Relaxed structures: VSnSe4

In a sheet of VSnSe4, every Sn atom was replaced by Zr or W. Each began in the structure of VSnSe4, and the atoms and the in-plane lattice relaxed within its symmetry.

A sheet of VSnSe4, spin-polarized, relaxed in PBE (Quantum ESPRESSO):
6
Lattice="6.6624 0 0 0 3.5556 0 0 0 16.0699" pbc="T T F"
Se 1.961 0 6.464
Se 5.636 1.778 6.529
V 0 0 8.035
Sn 3.331 1.778 8.035
Se 1.026 1.778 9.541
Se 4.702 0 9.606

A sheet of VSnSe4, spin-polarized, relaxed in PBE+rVV10L (VASP):
6
Lattice="6.6227 0 0 0 3.5252 0 0 0 16.0699" pbc="T T F"
Se 1.949 0 6.456
Se 5.598 1.763 6.523
V 0 0 8.035
Sn 3.311 1.763 8.035
Se 1.025 1.763 9.547
Se 4.674 0 9.614

A sheet of VZrSe4, spin-polarized, relaxed in PBE (Quantum ESPRESSO):
6
Lattice="6.239 0 0 0 3.5985 0 0 0 16.1854" pbc="T T F"
Se 1.993 0 6.469
Se 5.308 1.799 6.548
V 0 0 8.093
Zr 3.12 1.799 8.093
Se 0.931 1.799 9.638
Se 4.246 0 9.716

A sheet of VZrSe4, spin-polarized, relaxed in PBE+rVV10L (VASP):
6
Lattice="6.1883 0 0 0 3.5703 0 0 0 16.1854" pbc="T T F"
Se 1.975 0 6.459
Se 5.266 1.785 6.538
V 0 0 8.093
Zr 3.094 1.785 8.093
Se 0.923 1.785 9.647
Se 4.213 0 9.726
